Cubic B4PN3 from first principles

This crystal was modelled from BN (F-43m) by replacing 25% of the N by P in an ordered pattern.

PBE: plane-wave DFT (Quantum ESPRESSO), gave the structure
G0W0@PBE: many-body GW (VASP), at the PBE geometry
PET-MAD-S 1.6: machine-learned potential, relaxed for itself

The G0W0@PBE gap is rough, as its k-mesh is coarse. The formation energy's elemental references include orthorhombic P.

The crystal is cubic (P-43m). Its primitive cell in extended XYZ format, in Å:
8
Lattice="-2.7549 -2.7549 0 2.7549 -2.7549 0 0 0 3.896" pbc="T T T"
B 0 -5.403 3.821
B -1.271 -4.132 2.023
B 1.271 -4.132 2.023
B 0 -2.861 3.821
P 0 -1.377 0.974
N 1.377 -2.755 2.922
N -1.377 -2.755 2.922
N 0 -4.132 0.974

At 0 K, PBE finds no imaginary vibration at the zone centre. Its PBE energy of mixing from BN and BP in the F-43m structure is +484 meV/atom.

Property | Method and value
Band gap (eV) | PBE gives 1.73, G0W0@PBE gives 2.90
Formation energy (eV/atom) | PBE gives −0.530, PET-MAD-S 1.6 gives −0.606
Volume per atom (Å³) | PBE gives 7.39, PET-MAD-S 1.6 gives 7.43
Bulk modulus (GPa) | PBE gives 276, PET-MAD-S 1.6 gives 271
Harmonic-mean electron mass (m_e) | PBE gives 0.357
Harmonic-mean hole mass (m_e) | PBE gives 0.42

In PBE the gap is direct in this ordered cell; the valence edge is mainly N p, P p and B p; the conduction edge is mainly B p and N s. The tight-binding model GFN1-xTB disagrees on the band gap, giving 4.79 eV. Local-orbital PBEsol in the program SIESTA disagrees on the formation energy, giving −0.862 eV/atom.

Computing times, on virtual CPUs of a shared server
Method | k-points | One run
PBE (Quantum ESPRESSO) | 7×7×7 | 2.3 min on 1 CPU
SCAN (VASP) | 7×7×7 | not given
PBE0 (VASP) | 4×4×4 | not given
G0W0@PBE (VASP) | 3×3×3 | not given
PET-MAD-S 1.6 | n/a | under 1 s on 1 CPU
One run is the wall time to compute the 8-atom cell from scratch, at fixed geometry with those k-points, plus any analysis of its bands, orbitals and charges, which differs between methods.